Relaxed structures: BaBr2F8

In BaBr2F8, one F atom in 32 (site 2 of 4) was replaced by O, S or Cl. All runs used one cell of 44 atoms, in which the atoms and the lattice relaxed.

BaBr2F8 (I-4), relaxed in PBEsol (our DFT code):
{"group": "I-4", "cell": {"a": 9.747, "c": 8.009}, "sites": [["Ba", "2a", 0, 0, 0], ["Ba", "2d", 0, 0.5, 0.75], ["Br", "8g", 0.1603, 0.2262, 0.3654], ["F", "8g", 0.0105, 0.8262, 0.2701], ["F", "8g", 0.0654, 0.7666, 0.7458], ["F", "8g", 0.0808, 0.3815, 0.4677], ["F", "8g", 0.1599, 0.235, 0.9552]]}

BaBr2F8 (I-4), relaxed in HSE06 (our DFT code):
{"group": "I-4", "cell": {"a": 9.879, "c": 8.175}, "sites": [["Ba", "2a", 0, 0, 0], ["Ba", "2d", 0, 0.5, 0.75], ["Br", "8g", 0.1616, 0.2282, 0.3659], ["F", "8g", 0.0029, 0.8282, 0.2751], ["F", "8g", 0.0752, 0.761, 0.7441], ["F", "8g", 0.0781, 0.3749, 0.4685], ["F", "8g", 0.1634, 0.226, 0.9516]]}

BaBr2F8 (I-4), relaxed in r2SCAN50 (our DFT code):
{"group": "I-4", "cell": {"a": 9.571, "c": 8.071}, "sites": [["Ba", "2a", 0, 0, 0], ["Ba", "2d", 0, 0.5, 0.75], ["Br", "8g", 0.1571, 0.2241, 0.3648], ["F", "8g", 0.0115, 0.8217, 0.2721], ["F", "8g", 0.0675, 0.7714, 0.7517], ["F", "8g", 0.0779, 0.372, 0.4708], ["F", "8g", 0.165, 0.2379, 0.9552]]}

O substituting for F (site 2 of 4) in BaBr2F8 (I-4), 1 in 32, spin-polarized, relaxed in PBEsol (our DFT code):
44
Lattice="0.0197 0.0043 8.1719 -0.0444 9.6377 0.0049 -9.6943 0.0445 -0.0238" pbc="T T T"
F -5.34 1.553 0.132
F -4.35 8.245 0.225
F -2.123 1.667 0.323
F -7.654 7.991 0.285
Br -2.634 3.378 1.027
Br -7.119 6.296 1.014
F -6.471 4.672 1.784
F -3.283 5.01 1.784
F -7.473 0.479 2.112
F -0.054 1.681 2.172
F -9.657 7.981 2.214
F -2.207 9.214 2.224
F -3.76 2.516 2.31
F -5.987 7.158 2.304
Ba -4.866 9.627 2.251
Br -8.057 2.163 2.855
Br -1.654 7.513 2.936
F -6.233 2.44 3.498
F -8.756 3.792 3.523
F -0.993 5.863 3.601
F -3.495 7.244 3.573
Ba -4.911 4.848 4.028
F -3.781 0.965 4.595
F -7.319 6.219 4.634
F -5.959 8.746 4.571
F -2.383 3.457 4.682
Br -7.58 8.066 5.25
Br -2.162 1.616 5.295
F -7.191 3.777 5.823
Ba -9.66 4.834 5.8
F -7.981 0.12 5.934
O -2.513 6.004 5.976
F -9.273 7.486 6.003
F -1.799 9.54 5.997
F -0.458 2.158 6.07
F -4.681 3.31 6.294
F -5.014 6.471 6.307
Br -3.326 7.008 7.048
Br -6.285 2.656 7.1
F -7.973 2.126 7.853
F -1.697 7.547 7.938
F -1.488 4.312 7.967
F -8.228 5.353 7.977
Ba 0.017 0.004 8.162

O substituting for F (site 2 of 4) in BaBr2F8 (I-4), 1 in 32, spin-polarized, relaxed in r2SCAN (our DFT code):
44
Lattice="0.029 0.0089 8.2243 -0.044 9.5668 0.0104 -9.6301 0.044 -0.0352" pbc="T T T"
F -4.352 8.203 0.236
F -5.33 1.685 0.252
F -2.177 1.657 0.35
F -7.541 7.916 0.287
Br -2.639 3.389 1.036
Br -7.011 6.218 1
F -6.385 4.574 1.748
F -3.244 5.045 1.773
F -7.497 0.433 2.083
F -0.087 1.734 2.161
F -9.555 7.847 2.197
F -2.119 9.169 2.216
F -5.927 7.053 2.347
Ba -4.826 9.569 2.283
F -3.705 2.566 2.392
Br -8.016 2.135 2.838
Br -1.617 7.457 2.951
F -6.181 2.333 3.492
F -8.646 3.787 3.504
F -1.012 5.798 3.623
F -3.46 7.255 3.617
Ba -4.874 4.798 4.05
F -7.327 6.182 4.64
F -5.904 8.658 4.612
F -3.785 0.998 4.653
F -2.317 3.436 4.727
Br -2.151 1.587 5.349
Br -7.533 8.028 5.291
F -7.069 3.726 5.77
Ba -9.566 4.787 5.818
F -7.862 0.154 5.99
O -2.556 5.957 5.984
F -0.43 2.077 6.13
F -9.241 7.489 6.062
F -1.852 9.435 6.054
F -4.574 3.311 6.396
F -5.04 6.403 6.356
Br -3.348 6.908 7.107
Br -6.211 2.695 7.161
F -7.925 2.189 7.87
F -1.531 4.277 7.953
F -8.066 5.312 7.953
F -1.704 7.414 7.975
Ba -0.03 9.559 8.227

O substituting for F (site 2 of 4) in BaBr2F8 (I-4), 1 in 32, spin-polarized, relaxed in HSE06 (our DFT code):
44
Lattice="0.0326 0.0267 8.2633 -0.053 9.8135 0.0312 -9.8812 0.0529 -0.0388" pbc="T T T"
F -5.503 1.603 0.107
F -2.034 1.733 0.312
F -7.911 8.141 0.333
F -4.462 8.432 0.257
Br -2.629 3.402 1.019
Br -7.299 6.47 1.03
F -6.601 4.888 1.766
F -3.34 4.97 1.781
F -7.559 0.573 2.196
F -9.841 1.725 2.242
F -3.736 2.468 2.217
F -6.223 7.358 2.303
F -2.299 9.29 2.321
Ba -4.967 9.788 2.271
F -0.054 8.101 2.371
Br -8.184 2.229 2.899
Br -1.71 7.626 3.021
F -6.365 2.599 3.495
F -8.92 3.828 3.549
F -3.546 7.263 3.621
F -0.998 6.022 3.694
Ba -5.023 4.938 4.076
F -3.813 1.006 4.644
F -2.59 3.522 4.724
F -6.098 8.893 4.658
F -7.379 6.357 4.753
Br -2.232 1.706 5.307
Br -7.694 8.211 5.317
F -8.113 0.069 5.912
F -7.362 3.801 5.932
Ba -9.78 4.951 5.871
F -0.543 2.304 6.037
F -9.38 7.629 6.044
F -1.802 9.839 5.987
O -2.498 6.208 6.167
F -4.874 3.372 6.42
F -4.969 6.576 6.414
Br -6.443 2.694 7.187
Br -3.36 7.195 7.171
F -8.118 2.105 7.913
F -1.77 7.808 8.021
F -1.481 4.408 8.094
F -8.342 5.526 8.075
Ba 0.027 0.033 8.231

O substituting for F (site 2 of 4) in BaBr2F8 (I-4), 1 in 32, spin-polarized, relaxed in r2SCAN50 (our DFT code):
44
Lattice="0.0328 0.0365 8.1837 -0.0592 9.5106 0.043 -9.582 0.0592 -0.0395" pbc="T T T"
F -2.031 1.718 0.312
F -5.303 1.768 0.294
F -7.635 7.862 0.304
F -4.446 8.182 0.314
Br -2.555 3.364 1.025
Br -7.034 6.233 0.998
F -6.368 4.672 1.73
F -3.202 4.907 1.808
F -7.449 0.49 2.099
F -2.144 9.056 2.208
F -0.01 1.68 2.25
F -3.494 2.463 2.314
F -6.099 7.094 2.337
F -9.603 7.837 2.271
Ba -4.826 9.518 2.327
Br -7.952 2.137 2.824
Br -1.649 7.415 2.961
F -6.105 2.389 3.391
F -8.623 3.718 3.477
F -3.486 7.155 3.587
F -0.991 5.854 3.658
Ba -4.89 4.773 4.044
F -3.726 1.056 4.655
F -7.244 6.132 4.702
F -5.924 8.622 4.653
F -2.399 3.471 4.758
Br -2.155 1.644 5.316
Br -7.487 7.978 5.304
F -7.051 3.593 5.761
Ba -9.472 4.773 5.788
F -7.804 0.103 5.888
O -2.507 6.055 6.039
F -9.161 7.473 6.046
F -1.861 9.483 5.958
F -0.453 2.102 6.067
F -4.924 6.359 6.317
F -4.63 3.287 6.428
Br -3.359 6.959 7.108
Br -6.192 2.671 7.16
F -7.853 2.108 7.868
F -1.542 4.343 7.903
F -7.954 5.323 7.881
F -1.788 7.507 7.931
Ba -0.049 9.54 8.187

S substituting for F (site 2 of 4) in BaBr2F8 (I-4), 1 in 32, spin-polarized, relaxed in PBEsol (our DFT code):
44
Lattice="0.1643 0.1287 7.8932 -0.0673 9.7929 0.1521 -10.1217 0.0681 -0.1963" pbc="T T T"
F -8.782 5.747 0.161
Ba -0.159 9.707 0.19
F -2.044 1.713 0.291
F -7.925 8.312 0.414
F -0.96 4.211 0.514
Br -2.608 3.424 0.982
Br -7.356 6.594 1.045
F -4.295 2.606 1.44
F -6.735 4.905 1.671
F -3.308 5.031 1.707
Ba -4.934 0.078 1.864
F -5.846 7.319 2.044
F -7.602 0.649 2.059
F -9.966 1.736 2.058
F -2.28 9.153 2.136
F -10.072 8.131 2.214
Br -8.289 2.283 2.761
Br -1.66 7.576 3.052
F -6.498 2.688 3.409
F -8.976 3.918 3.482
F -3.479 7.197 3.622
Ba -5.207 5.087 3.888
F -0.942 6.047 3.944
F -3.179 3.271 4.043
F -3.657 0.609 4.176
F -6.239 9.081 4.317
F -7.531 6.565 4.387
Br -2.328 1.745 4.87
Br -7.825 8.399 5.042
F -8.253 0.279 5.586
F -0.967 2.913 5.599
F -1.416 0.275 5.665
F -7.072 4.398 5.804
Ba -9.614 5.051 5.79
F -9.473 7.75 5.861
F -5.129 6.901 6.132
F -4.9 3.063 6.206
S -2.742 5.314 6.17
Br -6.65 2.695 6.722
Br -3.374 7.225 6.891
F -8.578 2.508 7.154
F -6.148 1.116 7.545
F -1.615 7.658 7.656
F -4.067 9.06 7.819

S substituting for F (site 2 of 4) in BaBr2F8 (I-4), 1 in 32, spin-polarized, relaxed in r2SCAN (our DFT code):
44
Lattice="0.2366 0.0445 7.9551 -0.0236 9.7125 0.0486 -10.0208 0.0267 -0.2927" pbc="T T T"
F -6.535 1.085 -0.103
F -8.645 5.682 -0.045
Ba -0.106 9.616 0.08
F -7.741 8.201 0.178
F -2.105 1.657 0.306
F -0.903 4.125 0.39
Br -7.195 6.49 0.819
Br -2.541 3.415 0.96
F -6.611 4.776 1.435
F -4.262 2.739 1.564
F -3.12 5.087 1.647
F -5.657 7.201 1.8
Ba -4.853 0.121 1.866
F -9.909 1.681 1.976
F -9.873 7.963 2.034
F -2.167 9.081 2.056
F -7.664 0.371 2.185
Br -8.208 2.115 2.689
Br -1.566 7.492 2.977
F -6.386 2.421 3.321
F -8.739 3.87 3.254
Ba -5.092 4.968 3.64
F -3.39 7.145 3.551
F -0.887 5.951 3.875
F -3.173 3.093 4.106
F -7.399 6.386 4.195
F -6.051 8.852 4.166
F -3.612 0.436 4.295
Br -2.261 1.576 4.906
Br -7.644 8.228 4.888
F -8.024 0.193 5.549
F -0.855 2.751 5.547
Ba -9.41 4.884 5.629
F -1.318 0.121 5.668
F -6.777 4.239 5.656
F -9.308 7.624 5.728
F -5.021 6.914 6.031
S -2.715 5.237 6.103
F -4.702 2.809 6.561
Br -6.517 2.622 6.787
Br -3.283 7.175 6.807
F -8.499 2.487 6.982
F -1.515 7.502 7.623
F -3.884 9.108 7.683

Cl substituting for F (site 2 of 4) in BaBr2F8 (I-4), 1 in 32, relaxed in PBEsol (GPAW) (doubtful):
44
Lattice="0.1564 0.0309 7.966 -0.0378 9.8556 0.0349 -9.9246 0.0385 -0.187" pbc="T T T"
F -8.649 5.748 0.125
Ba -0.088 9.802 0.09
F -7.664 8.306 0.241
F -2.18 1.574 0.346
F -0.942 4.078 0.361
Br -7.157 6.588 0.949
Br -2.57 3.364 1.021
F -4.266 2.677 1.71
F -6.568 4.905 1.675
F -3.131 5.038 1.742
F -5.602 7.36 1.838
Ba -4.894 0.114 1.92
F -7.608 0.566 1.994
F -9.847 8.184 2.087
F -2.336 9.139 2.058
F -0.011 1.721 2.238
Br -8.225 2.237 2.743
Br -1.607 7.586 2.982
F -6.404 2.551 3.392
F -8.858 3.892 3.457
F -3.384 7.145 3.628
F -0.781 6.102 3.848
Ba -4.991 4.934 3.857
F -2.838 3.236 4.103
F -3.654 0.629 4.224
F -6.094 9.064 4.17
F -7.321 6.522 4.327
Br -2.189 1.614 4.935
Br -7.645 8.347 4.978
F -8.096 0.186 5.65
F -0.693 2.593 5.684
F -1.449 0.052 5.761
F -6.997 4.29 5.753
Ba -9.542 5.004 5.794
F -9.251 7.689 5.874
F -4.77 3.008 6.084
F -5.057 7.001 6.149
Cl -2.755 5.27 6.198
Br -6.499 2.65 6.743
Br -3.356 7.381 6.93
F -8.362 2.426 7.319
F -3.957 9.126 7.58
F -5.92 1.117 7.657
F -1.565 7.663 7.672

Cl substituting for F (site 2 of 4) in BaBr2F8 (I-4), 1 in 32, relaxed in r2SCAN (our DFT code):
44
Lattice="0.1372 0.0298 7.9224 -0.0315 9.8169 0.0334 -9.9079 0.0319 -0.1624" pbc="T T T"
Ba -0.066 9.788 0.093
F -8.674 5.795 0.181
F -7.585 8.293 0.266
F -2.222 1.554 0.37
F -0.942 4.023 0.406
Br -2.575 3.346 1.036
Br -7.141 6.565 0.954
F -4.298 2.713 1.705
F -6.614 4.865 1.65
F -3.088 5.022 1.741
F -5.545 7.277 1.81
Ba -4.881 0.114 1.907
F -7.644 0.558 1.984
F -9.808 8.139 2.112
F -2.287 9.131 2.051
F -0.022 1.77 2.241
Br -8.219 2.221 2.755
Br -1.583 7.569 2.964
F -6.395 2.488 3.4
F -8.799 3.873 3.488
F -3.363 7.151 3.595
Ba -5.001 4.924 3.816
F -0.779 6.078 3.804
F -2.869 3.17 4.102
F -6.131 9.019 4.122
F -3.659 0.58 4.247
F -7.335 6.495 4.312
Br -2.202 1.563 4.928
Br -7.664 8.319 4.945
F -8.099 0.195 5.595
F -0.695 2.53 5.667
F -6.925 4.316 5.798
Ba -9.524 4.957 5.809
F -1.5 9.822 5.759
F -9.256 7.671 5.858
F -4.775 2.889 6.086
F -5.04 7.025 6.109
Cl -2.775 5.238 6.172
Br -6.498 2.626 6.729
Br -3.352 7.372 6.887
F -8.373 2.466 7.312
F -3.937 9.118 7.503
F -5.999 1.054 7.581
F -1.576 7.629 7.642

Cl substituting for F (site 2 of 4) in BaBr2F8 (I-4), 1 in 32, relaxed in HSE06 (our DFT code):
44
Lattice="0.1593 0.0681 8.1406 -0.0628 10.0752 0.0815 -10.042 0.0633 -0.1924" pbc="T T T"
F -8.667 5.859 0.074
Ba -0.118 10.013 0.106
F -7.924 8.448 0.283
F -2.049 1.655 0.396
F -1.003 4.202 0.409
Br -2.557 3.412 1.043
Br -7.312 6.793 0.972
F -4.203 2.644 1.7
F -3.181 5.019 1.735
F -6.622 5.191 1.71
F -5.898 7.695 1.885
Ba -4.944 0.145 1.995
F -7.617 0.72 2.049
F -9.943 1.796 2.162
F -2.498 9.206 2.174
F -0.079 8.388 2.415
Br -8.297 2.32 2.82
Br -1.695 7.724 3.071
F -6.492 2.716 3.438
F -9.002 3.894 3.574
F -3.442 7.163 3.666
Ba -5.097 5.02 3.95
F -0.793 6.312 3.92
F -3.586 0.703 4.29
F -2.999 3.321 4.257
F -6.199 9.312 4.337
F -7.283 6.717 4.502
Br -2.242 1.758 5.055
Br -7.703 8.53 5.108
F -1.428 0.262 5.844
F -0.869 2.828 5.84
F -8.245 10.17 5.77
F -7.152 4.302 5.895
Ba -9.658 5.171 5.901
F -9.28 7.834 5.946
F -4.912 3.106 6.309
Cl -2.819 5.567 6.391
F -5.091 7.314 6.547
Br -6.601 2.699 6.903
Br -3.398 7.658 7.183
F -8.431 2.342 7.476
F -5.964 1.239 7.798
F -1.578 7.992 7.817
F -4.006 9.351 7.87
